Relaxed structures: Mg6AuCu

In Mg6AuCu, every Cu atom was replaced by Pd or Ag. Each began in the structure of Mg6AuCu, and the atoms and the lattice relaxed within its symmetry.

Mg6AuAg (P4/mmm), held on the lattice of Mg6AuCu, relaxed in PBEsol (VASP):
{"group": "P4/mmm", "cell": {"a": 4.164, "c": 8.546}, "sites": [["Ag", "1a", 0, 0, 0], ["Au", "1b", 0, 0, 0.5], ["Mg", "1c", 0.5, 0.5, 0], ["Mg", "1d", 0.5, 0.5, 0.5], ["Mg", "4i", 0, 0.5, 0.2546]]}
